AgAu3Sb (C2/c)

AgAu3Sb was built from AgAu3Sn (C2/c) by replacing Sn by Sb.

Method
We optimised the atoms and lattice with plane-wave PBEsol, keeping the symmetry. For comparison we relaxed it with the hybrid HSE06 and r2SCAN.

Computing times, on virtual CPUs of a shared AMD EPYC server
Method | k-points | One run
PBEsol | 7×7×6 | 92 s on 1 CPU
r2SCAN | 7×7×6 | 85 s on 1 CPU
HSE06 | 7×7×6 | 66 s on 12 CPUs
One run is the wall time to compute the 10-atom cell from scratch, at fixed geometry with those k-points, plus any analysis of its bands, orbitals and charges, which differs between methods.

HSE06 tends to make a metal's bands too wide and its moments too large, so a GGA is often nearer to measurement. The density of states is a broadened average over interpolated bands, and can be 20% or more from the value at the Fermi level itself.

Properties
Property | PBEsol | HSE06 | r2SCAN
Formation energy (eV/atom) | 0.016 | 0.024 | 0.055
Volume per atom (Å³) | 18.36 | 19.02 | 19.01
Bulk modulus (GPa) | 129 | n/a | 101
Density of states at E_F (states/eV per atom) | 0.37 | 0.30 | 0.34
Shear modulus (GPa) | 15 | n/a | 8
Debye temperature from elasticity (K) | 131 | n/a | 94
Highest phonon at Γ (cm⁻¹) | 140 | n/a | 130

It has no band gap in PBEsol. It has none in HSE06 either. The machine-learned potential PET-OMat-S has no result, as it relaxes the parent to another structure.

Stability
At 0 K, PBEsol finds no imaginary vibration at the zone centre.

Structure
The crystal is monoclinic (C2/c). Its primitive cell in fractional coordinates:
a, b, c = 7.914, 7.914, 5.057 Å; α, β, γ = 95.61°, 95.61°, 142.52°
Ag 0.8547 0.1453 0.75
Ag 0.1453 0.8547 0.25
Sb 0.6495 0.3505 0.75
Sb 0.3505 0.6495 0.25
Au 0.4496 0.5504 0.75
Au 0.5504 0.4496 0.25
Au 0.2479 0.7521 0.75
Au 0.7521 0.2479 0.25
Au 0.047 0.953 0.75
Au 0.953 0.047 0.25